Relaxed structures: YBi

Films of YBi with (110) faces were cut to different thicknesses. Each has the bulk's composition, and bare surfaces. The in-plane lattice was held at the bulk's, and all atoms relaxed.

YBi (Fm-3m), relaxed in vdW-DF-cx (SIESTA):
{"group": "Fm-3m", "cell": {"a": 6.254}, "sites": [["Bi", "4a", 0, 0, 0], ["Y", "4b", 0, 0, 0.5]]}

The (110) surface of YBi (Fm-3m), 6.6 Å film, relaxed in PBEsol (our DFT code):
6
Lattice="4.4107 0 0 0 6.2377 0 0 0 17.4107" pbc="T T F"
Bi 2.205 3.119 6.313
Y 2.205 0 6.651
Bi 0 0 8.705
Y 0 3.119 8.705
Y 2.205 0 10.76
Bi 2.205 3.119 11.098

The (110) surface of YBi (Fm-3m), 6.6 Å film, relaxed in r2SCAN (our DFT code):
6
Lattice="4.4709 0 0 0 6.3228 0 0 0 17.4107" pbc="T T F"
Bi 2.235 3.161 6.299
Y 2.235 0 6.641
Bi 0 0 8.705
Y 0 3.161 8.705
Y 2.235 0 10.77
Bi 2.235 3.161 11.112

The (110) surface of YBi (Fm-3m), 6.6 Å film, relaxed in vdW-DF-cx (SIESTA):
6
Lattice="4.4225 0 0 0 6.2543 0 0 0 17.4107" pbc="T T F"
Bi 2.211 3.127 6.295
Y 2.211 0 6.645
Bi 0 0 8.705
Y 0 3.127 8.705
Y 2.211 0 10.766
Bi 2.211 3.127 11.115

The (110) surface of YBi (Fm-3m), 8.8 Å film, relaxed in PBEsol (our DFT code):
8
Lattice="4.4107 0 0 0 6.2377 0 0 0 19.6161" pbc="T T F"
Bi 2.205 3.119 6.266
Y 2.205 0 6.788
Y 0 3.119 8.502
Bi 0 0 8.831
Bi 2.205 3.119 10.785
Y 2.205 0 11.114
Y 0 3.119 12.828
Bi 0 0 13.35

The (110) surface of YBi (Fm-3m), 8.8 Å film, relaxed in r2SCAN (our DFT code):
8
Lattice="4.4709 0 0 0 6.3228 0 0 0 19.6161" pbc="T T F"
Bi 2.235 3.161 6.249
Y 2.235 0 6.756
Y 0 3.161 8.467
Bi 0 0 8.798
Bi 2.235 3.161 10.818
Y 2.235 0 11.149
Y 0 3.161 12.86
Bi 0 0 13.367

The (110) surface of YBi (Fm-3m), 8.8 Å film, relaxed in vdW-DF-cx (SIESTA):
8
Lattice="4.4225 0 0 0 6.2543 0 0 0 19.6161" pbc="T T F"
Bi 2.211 3.127 6.238
Y 2.211 0 6.779
Y 0 3.127 8.49
Bi 0 0 8.833
Bi 2.211 3.127 10.783
Y 2.211 0 11.126
Y 0 3.127 12.837
Bi 0 0 13.378

The (110) surface of YBi (Fm-3m), 11.0 Å film, relaxed in PBEsol (our DFT code):
10
Lattice="4.4107 0 0 0 6.2377 0 0 0 21.8214" pbc="T T F"
Bi 2.205 3.119 6.263
Y 2.205 0 6.712
Y 0 3.119 8.633
Bi 0 0 8.743
Y 2.205 0 10.911
Bi 2.205 3.119 10.911
Bi 0 0 13.078
Y 0 3.119 13.189
Y 2.205 0 15.109
Bi 2.205 3.119 15.559

The (110) surface of YBi (Fm-3m), 11.0 Å film, relaxed in r2SCAN (our DFT code):
10
Lattice="4.4709 0 0 0 6.3228 0 0 0 21.8214" pbc="T T F"
Bi 2.235 3.161 6.239
Y 2.235 0 6.669
Y 0 3.161 8.584
Bi 0 0 8.708
Y 2.235 0 10.911
Bi 2.235 3.161 10.911
Bi 0 0 13.114
Y 0 3.161 13.237
Y 2.235 0 15.153
Bi 2.235 3.161 15.583

The (110) surface of YBi (Fm-3m), 11.0 Å film, relaxed in vdW-DF-cx (SIESTA):
10
Lattice="4.4225 0 0 0 6.2543 0 0 0 21.8214" pbc="T T F"
Bi 2.211 3.127 6.244
Y 2.211 0 6.698
Y 0 3.127 8.624
Bi 0 0 8.738
Y 2.211 0 10.911
Bi 2.211 3.127 10.911
Bi 0 0 13.083
Y 0 3.127 13.198
Y 2.211 0 15.123
Bi 2.211 3.127 15.578

The (110) surface of YBi (Fm-3m), 13.2 Å film, relaxed in PBEsol (our DFT code):
12
Lattice="4.4107 0 0 0 6.2377 0 0 0 24.0268" pbc="T T F"
Bi 2.205 3.119 6.267
Y 2.205 0 6.759
Y 0 3.119 8.579
Bi 0 0 8.791
Bi 2.205 3.119 10.835
Y 2.205 0 11.023
Y 0 3.119 13.004
Bi 0 0 13.192
Bi 2.205 3.119 15.236
Y 2.205 0 15.448
Y 0 3.119 17.268
Bi 0 0 17.76

The (110) surface of YBi (Fm-3m), 13.2 Å film, relaxed in r2SCAN (our DFT code):
12
Lattice="4.4709 0 0 0 6.3228 0 0 0 24.0268" pbc="T T F"
Bi 2.235 3.161 6.226
Y 2.235 0 6.695
Y 0 3.161 8.514
Bi 0 0 8.731
Bi 2.235 3.161 10.833
Y 2.235 0 11.012
Y 0 3.161 13.015
Bi 0 0 13.194
Bi 2.235 3.161 15.295
Y 2.235 0 15.512
Y 0 3.161 17.332
Bi 0 0 17.801

The (110) surface of YBi (Fm-3m), 13.2 Å film, relaxed in vdW-DF-cx (SIESTA):
12
Lattice="4.4225 0 0 0 6.2543 0 0 0 24.0268" pbc="T T F"
Bi 2.211 3.127 6.241
Y 2.211 0 6.744
Y 0 3.127 8.566
Bi 0 0 8.786
Bi 2.211 3.127 10.829
Y 2.211 0 11.025
Y 0 3.127 13.002
Bi 0 0 13.198
Bi 2.211 3.127 15.241
Y 2.211 0 15.461
Y 0 3.127 17.283
Bi 0 0 17.786
